Relaxed structures: Ca6IrAg5

In Ca6IrAg5, one Ag atom in 15 (next to 8 Ca) was replaced by Pd, Cd or Pt. All runs used one cell of 36 atoms, in which the atoms and the lattice relaxed.

Ca6IrAg5 (C2/m), relaxed in r2SCAN:
{"group": "C2/m", "cell": {"a": 5.112, "b": 15.355, "c": 7.317, "beta": 90.02}, "sites": [["Ag", "2d", 0, 0.5, 0.5], ["Ag", "4g", 0, 0.1742, 0], ["Ag", "4h", 0, 0.1717, 0.5], ["Ca", "4i", 0.0001, 0, 0.7681], ["Ca", "8j", 0, 0.3426, 0.759], ["Ir", "2b", 0, 0.5, 0]]}

Ca6IrAg5 (C2/m), relaxed in PBEsol:
{"group": "C2/m", "cell": {"a": 5.054, "b": 15.164, "c": 7.236, "beta": 90.02}, "sites": [["Ag", "2d", 0, 0.5, 0.5], ["Ag", "4g", 0, 0.1732, 0], ["Ag", "4h", 0, 0.1714, 0.5], ["Ca", "4i", 0.0001, 0, 0.767], ["Ca", "8j", 0, 0.342, 0.7585], ["Ir", "2b", 0, 0.5, 0]]}

Ca6IrAg5 (C2/m), relaxed in HSE06:
{"group": "C2/m", "cell": {"a": 5.179, "b": 15.583, "c": 7.403, "beta": 90.06}, "sites": [["Ag", "2d", 0, 0.5, 0.5], ["Ag", "4g", 0, 0.1755, 0], ["Ag", "4h", 0, 0.1727, 0.5], ["Ca", "4i", 0.0001, 0, 0.7708], ["Ca", "8j", 0, 0.3439, 0.7609], ["Ir", "2b", 0, 0.5, 0]]}

Ca6IrAg5 (C2/m), relaxed in HISS:
{"group": "C2/m", "cell": {"a": 5.192, "b": 15.618, "c": 7.422, "beta": 90.06}, "sites": [["Ag", "2d", 0, 0.5, 0.5], ["Ag", "4g", 0, 0.1753, 0], ["Ag", "4h", 0, 0.1731, 0.5], ["Ca", "4i", 0, 0, 0.7712], ["Ca", "8j", 0, 0.3442, 0.2386], ["Ir", "2b", 0, 0.5, 0]]}

Pd substituting for Ag (next to 8 Ca) in Ca6IrAg5 (C2/m), 1 in 15, relaxed in r2SCAN:
{"group": "C2/m", "cell": {"a": 15.321, "b": 15.302, "c": 8.904, "beta": 125.02}, "sites": [["Ag", "4g", 0, 0.1728, 0], ["Ag", "4h", 0, 0.3279, 0.5], ["Ag", "4i", 0.1664, 0.5, 0.4995], ["Ag", "8j", 0.1679, 0.3243, 0.0002], ["Ag", "8j", 0.1681, 0.1728, 0.5006], ["Ca", "4i", 0.0768, 0, 0.237], ["Ca", "4i", 0.0902, 0.5, 0.7704], ["Ca", "4i", 0.248, 0.5, 0.2372], ["Ca", "8j", 0.0798, 0.3426, 0.2398], ["Ca", "8j", 0.084, 0.1539, 0.7525], ["Ca", "8j", 0.2466, 0.1569, 0.24], ["Ir", "2b", 0, 0.5, 0], ["Ir", "4i", 0.1667, 0, 0.0022], ["Pd", "2c", 0, 0, 0.5]]}

Pd substituting for Ag (next to 8 Ca) in Ca6IrAg5 (C2/m), 1 in 15, relaxed in PBEsol:
{"group": "C2/m", "cell": {"a": 15.146, "b": 15.111, "c": 8.806, "beta": 124.98}, "sites": [["Ag", "4g", 0, 0.1718, 0], ["Ag", "4h", 0, 0.328, 0.5], ["Ag", "4i", 0.1668, 0.5, 0.4997], ["Ag", "8j", 0.1677, 0.3255, 0.9999], ["Ag", "8j", 0.1678, 0.1722, 0.5006], ["Ca", "4i", 0.077, 0, 0.2379], ["Ca", "4i", 0.0897, 0.5, 0.7687], ["Ca", "4i", 0.2481, 0.5, 0.2375], ["Ca", "8j", 0.08, 0.342, 0.2404], ["Ca", "8j", 0.084, 0.1546, 0.7525], ["Ca", "8j", 0.2468, 0.1577, 0.2408], ["Ir", "2b", 0, 0.5, 0], ["Ir", "4i", 0.1668, 0, 0.0027], ["Pd", "2c", 0, 0, 0.5]]}

Pd substituting for Ag (next to 8 Ca) in Ca6IrAg5 (C2/m), 1 in 15, relaxed in HSE06:
{"group": "C2/m", "cell": {"a": 15.53, "b": 15.532, "c": 9.0, "beta": 125.15}, "sites": [["Ag", "4g", 0, 0.1738, 0], ["Ag", "4h", 0, 0.3272, 0.5], ["Ag", "4i", 0.1659, 0.5, 0.5], ["Ag", "8j", 0.1679, 0.3233, 0.0003], ["Ag", "8j", 0.1684, 0.1745, 0.5005], ["Ca", "4i", 0.0762, 0, 0.235], ["Ca", "4i", 0.0913, 0.5, 0.7739], ["Ca", "4i", 0.2478, 0.5, 0.2366], ["Ca", "8j", 0.0793, 0.3439, 0.2383], ["Ca", "8j", 0.0842, 0.1524, 0.7532], ["Ca", "8j", 0.2459, 0.1556, 0.2378], ["Ir", "2b", 0, 0.5, 0], ["Ir", "4i", 0.1667, 0, 0.0019], ["Pd", "2c", 0, 0, 0.5]]}

Pd substituting for Ag (next to 8 Ca) in Ca6IrAg5 (C2/m), 1 in 15, relaxed in HISS:
{"group": "C2/m", "cell": {"a": 15.579, "b": 15.571, "c": 9.022, "beta": 125.18}, "sites": [["Ag", "4g", 0, 0.1737, 0], ["Ag", "4h", 0, 0.3268, 0.5], ["Ag", "4i", 0.1658, 0.5, 0.5003], ["Ag", "8j", 0.168, 0.3234, 0.0005], ["Ag", "8j", 0.1686, 0.1752, 0.5005], ["Ca", "4i", 0.0761, 0, 0.2345], ["Ca", "4i", 0.0915, 0.5, 0.7744], ["Ca", "4i", 0.2476, 0.5, 0.2363], ["Ca", "8j", 0.0791, 0.3442, 0.2379], ["Ca", "8j", 0.0843, 0.1521, 0.7534], ["Ca", "8j", 0.2457, 0.1553, 0.2372], ["Ir", "2b", 0, 0.5, 0], ["Ir", "4i", 0.1666, 0, 0.0015], ["Pd", "2c", 0, 0, 0.5]]}

Cd substituting for Ag (next to 8 Ca) in Ca6IrAg5 (C2/m), 1 in 15, relaxed in r2SCAN:
{"group": "C2/m", "cell": {"a": 15.329, "b": 15.376, "c": 8.951, "beta": 124.86}, "sites": [["Ag", "4g", 0, 0.1753, 0], ["Ag", "4h", 0, 0.3308, 0.5], ["Ag", "4i", 0.1657, 0.5, 0.5021], ["Ag", "8j", 0.1648, 0.1698, 0.499], ["Ag", "8j", 0.1655, 0.3273, 0.9999], ["Ca", "4i", 0.0778, 0, 0.2288], ["Ca", "4i", 0.0894, 0.5, 0.7683], ["Ca", "4i", 0.2419, 0.5, 0.2303], ["Ca", "8j", 0.0811, 0.3427, 0.2425], ["Ca", "8j", 0.0878, 0.1604, 0.7626], ["Ca", "8j", 0.2471, 0.1578, 0.2413], ["Cd", "2c", 0, 0, 0.5], ["Ir", "2b", 0, 0.5, 0], ["Ir", "4i", 0.166, 0, 0.9962]]}

Cd substituting for Ag (next to 8 Ca) in Ca6IrAg5 (C2/m), 1 in 15, relaxed in PBEsol:
{"group": "C2/m", "cell": {"a": 15.162, "b": 15.188, "c": 8.844, "beta": 124.87}, "sites": [["Ag", "4g", 0, 0.1744, 0], ["Ag", "4h", 0, 0.3306, 0.5], ["Ag", "4i", 0.1659, 0.5, 0.5018], ["Ag", "8j", 0.1648, 0.1696, 0.499], ["Ag", "8j", 0.1656, 0.3283, 0.0001], ["Ca", "4i", 0.0783, 0, 0.2296], ["Ca", "4i", 0.0889, 0.5, 0.767], ["Ca", "4i", 0.242, 0.5, 0.2311], ["Ca", "8j", 0.0813, 0.342, 0.2431], ["Ca", "8j", 0.0876, 0.161, 0.7622], ["Ca", "8j", 0.2473, 0.1584, 0.2418], ["Cd", "2c", 0, 0, 0.5], ["Ir", "2b", 0, 0.5, 0], ["Ir", "4i", 0.1659, 0, 0.9957]]}

Cd substituting for Ag (next to 8 Ca) in Ca6IrAg5 (C2/m), 1 in 15, relaxed in HSE06:
{"group": "C2/m", "cell": {"a": 15.54, "b": 15.625, "c": 9.058, "beta": 124.94}, "sites": [["Ag", "4g", 0, 0.177, 0], ["Ag", "4h", 0, 0.3285, 0.5], ["Ag", "4i", 0.1671, 0.5, 0.5027], ["Ag", "8j", 0.164, 0.1699, 0.4987], ["Ag", "8j", 0.1651, 0.3257, 0.9989], ["Ca", "4i", 0.0765, 0, 0.226], ["Ca", "4i", 0.0898, 0.5, 0.7696], ["Ca", "4i", 0.2407, 0.5, 0.2261], ["Ca", "8j", 0.0806, 0.3443, 0.2405], ["Ca", "8j", 0.0889, 0.1584, 0.7654], ["Ca", "8j", 0.2465, 0.1566, 0.2398], ["Cd", "2c", 0, 0, 0.5], ["Ir", "2b", 0, 0.5, 0], ["Ir", "4i", 0.1664, 0, 0.9976]]}

Cd substituting for Ag (next to 8 Ca) in Ca6IrAg5 (C2/m), 1 in 15, relaxed in HISS:
{"group": "C2/m", "cell": {"a": 15.578, "b": 15.661, "c": 9.081, "beta": 124.92}, "sites": [["Ag", "4g", 0, 0.1769, 0], ["Ag", "4h", 0, 0.3278, 0.5], ["Ag", "4i", 0.1674, 0.5, 0.5031], ["Ag", "8j", 0.1637, 0.1703, 0.4987], ["Ag", "8j", 0.165, 0.3259, 0.9987], ["Ca", "4i", 0.0762, 0, 0.2255], ["Ca", "4i", 0.0899, 0.5, 0.7699], ["Ca", "4i", 0.2408, 0.5, 0.2257], ["Ca", "8j", 0.0805, 0.3446, 0.24], ["Ca", "8j", 0.0891, 0.158, 0.7659], ["Ca", "8j", 0.2464, 0.1563, 0.2394], ["Cd", "2c", 0, 0, 0.5], ["Ir", "2b", 0, 0.5, 0], ["Ir", "4i", 0.1666, 0, 0.9982]]}

Pt substituting for Ag (next to 8 Ca) in Ca6IrAg5 (C2/m), 1 in 15, relaxed in r2SCAN:
{"group": "C2/m", "cell": {"a": 15.3, "b": 15.313, "c": 8.889, "beta": 125.0}, "sites": [["Ag", "4g", 0, 0.1725, 0], ["Ag", "4h", 0, 0.3304, 0.5], ["Ag", "4i", 0.1638, 0.5, 0.4998], ["Ag", "8j", 0.1691, 0.3237, 0.0023], ["Ag", "8j", 0.1709, 0.1769, 0.5011], ["Ca", "4i", 0.0763, 0, 0.2403], ["Ca", "4i", 0.092, 0.5, 0.7756], ["Ca", "4i", 0.2477, 0, 0.756], ["Ca", "8j", 0.0792, 0.3433, 0.2387], ["Ca", "8j", 0.0823, 0.1534, 0.7482], ["Ca", "8j", 0.246, 0.156, 0.2382], ["Ir", "2b", 0, 0.5, 0], ["Ir", "4i", 0.1662, 0, 0.0024], ["Pt", "2c", 0, 0, 0.5]]}

Pt substituting for Ag (next to 8 Ca) in Ca6IrAg5 (C2/m), 1 in 15, relaxed in PBEsol:
{"group": "C2/m", "cell": {"a": 15.134, "b": 15.123, "c": 8.79, "beta": 125.0}, "sites": [["Ag", "4g", 0, 0.1717, 0], ["Ag", "4h", 0, 0.3294, 0.5], ["Ag", "4i", 0.1657, 0.5, 0.5008], ["Ag", "8j", 0.1684, 0.3251, 0.0011], ["Ag", "8j", 0.1698, 0.1752, 0.5005], ["Ca", "4i", 0.0765, 0, 0.2409], ["Ca", "4i", 0.0907, 0.5, 0.7718], ["Ca", "4i", 0.2484, 0, 0.7574], ["Ca", "8j", 0.0797, 0.3426, 0.2397], ["Ca", "8j", 0.0827, 0.154, 0.749], ["Ca", "8j", 0.2464, 0.1572, 0.2395], ["Ir", "2b", 0, 0.5, 0], ["Ir", "4i", 0.1668, 0, 0.0039], ["Pt", "2c", 0, 0, 0.5]]}

Pt substituting for Ag (next to 8 Ca) in Ca6IrAg5 (C2/m), 1 in 15, relaxed in HSE06:
{"group": "C2/m", "cell": {"a": 15.501, "b": 15.536, "c": 8.985, "beta": 125.12}, "sites": [["Ag", "4g", 0, 0.1736, 0], ["Ag", "4h", 0, 0.3297, 0.5], ["Ag", "4i", 0.1633, 0.5, 0.5003], ["Ag", "8j", 0.1692, 0.3227, 0.0023], ["Ag", "8j", 0.1708, 0.178, 0.5008], ["Ca", "4i", 0.0753, 0, 0.2381], ["Ca", "4i", 0.0931, 0.5, 0.7793], ["Ca", "4i", 0.2475, 0, 0.7562], ["Ca", "8j", 0.0789, 0.3446, 0.2373], ["Ca", "8j", 0.0825, 0.1518, 0.7489], ["Ca", "8j", 0.2452, 0.1547, 0.2362], ["Ir", "2b", 0, 0.5, 0], ["Ir", "4i", 0.1664, 0, 0.002], ["Pt", "2c", 0, 0, 0.5]]}

Pt substituting for Ag (next to 8 Ca) in Ca6IrAg5 (C2/m), 1 in 15, relaxed in HISS:
{"group": "C2/m", "cell": {"a": 15.546, "b": 15.573, "c": 9.005, "beta": 125.15}, "sites": [["Ag", "4g", 0, 0.1734, 0], ["Ag", "4h", 0, 0.3296, 0.5], ["Ag", "4i", 0.1628, 0.5, 0.5004], ["Ag", "8j", 0.1694, 0.3227, 0.0027], ["Ag", "8j", 0.171, 0.1788, 0.5009], ["Ca", "4i", 0.0753, 0, 0.2379], ["Ca", "4i", 0.0935, 0.5, 0.7804], ["Ca", "4i", 0.2473, 0, 0.7559], ["Ca", "8j", 0.0788, 0.3449, 0.2368], ["Ca", "8j", 0.0825, 0.1516, 0.7489], ["Ca", "8j", 0.245, 0.1543, 0.2355], ["Ir", "2b", 0, 0.5, 0], ["Ir", "4i", 0.1661, 0, 0.0011], ["Pt", "2c", 0, 0, 0.5]]}
